Tetragonal Fe4Ni3Pt3Cu2 from first principles

This crystal was built from Fe2Ni3Cu (P4/mmm) by replacing 50% of the Ni by Pt in an ordered pattern.

How was it computed?
The geometry is from PBEsol (VASP, 500 eV cutoff) under symmetry constraints. Single-point runs followed with r2SCAN (VASP). Values from the machine-learned potential SevenNet-0 follow a separate relaxation.

Computing times, on virtual CPUs of a shared Intel Xeon server
Method | k-points | One run
PBEsol (VASP) | 9×9×9 | 4.6 min on 16 CPUs
r2SCAN (VASP) | 9×9×9 | 14 min on 16 CPUs
SevenNet-0 | n/a | under 1 s on 1 CPU
One run is the wall time to compute the 12-atom cell from scratch, at fixed geometry with those k-points, plus any analysis of its bands, orbitals and charges, which differs between methods.

The density of states is a broadened average over interpolated bands, and can be 20% or more from the value at the Fermi level itself. The spins were started parallel, and another order may lie lower.

Where are the atoms?
data_Fe4Ni3Pt3Cu2
_symmetry_space_group_name_H-M 'I4/mmm'
_symmetry_Int_Tables_number 139
_cell_length_a 3.648
_cell_length_b 3.648
_cell_length_c 21.833
_cell_angle_alpha 90
_cell_angle_beta 90
_cell_angle_gamma 90
loop_
_atom_site_label
_atom_site_fract_x
_atom_site_fract_y
_atom_site_fract_z
Fe1 0 0.5 0.0837
Pt1 0 0 0.5
Ni1 0 0 0
Ni2 0 0 0.335
Pt2 0 0 0.166
Cu1 0 0.5 0.25

What does the calculation predict?
Property | PBEsol | SevenNet-0 | r2SCAN
Formation energy (eV/atom) | −0.128 | −0.067 | n/a
Spin moment per atom (μB) | 1.09 | n/a | 1.22
Volume per atom (Å³) | 12.11 | 12.74 | n/a
Bulk modulus (GPa) | n/a | 133 | n/a
Density of states within 0.4 eV of E_F (states/eV per atom) | 0.85 | n/a | 0.62

It has no band gap in PBEsol, and the states at the Fermi level are mainly Fe d and Ni d. The force field EAM disagrees on the bulk modulus, giving 175 GPa.

What is known of its stability?
At 0 K, SevenNet-0 finds it unstable, with imaginary vibration in a supercell of 48 atoms (down to 28i cm⁻¹). Its PBEsol energy of mixing from Fe2Ni3Cu and Fe2Pt3Cu in the P4/mmm structure is −15 meV/atom.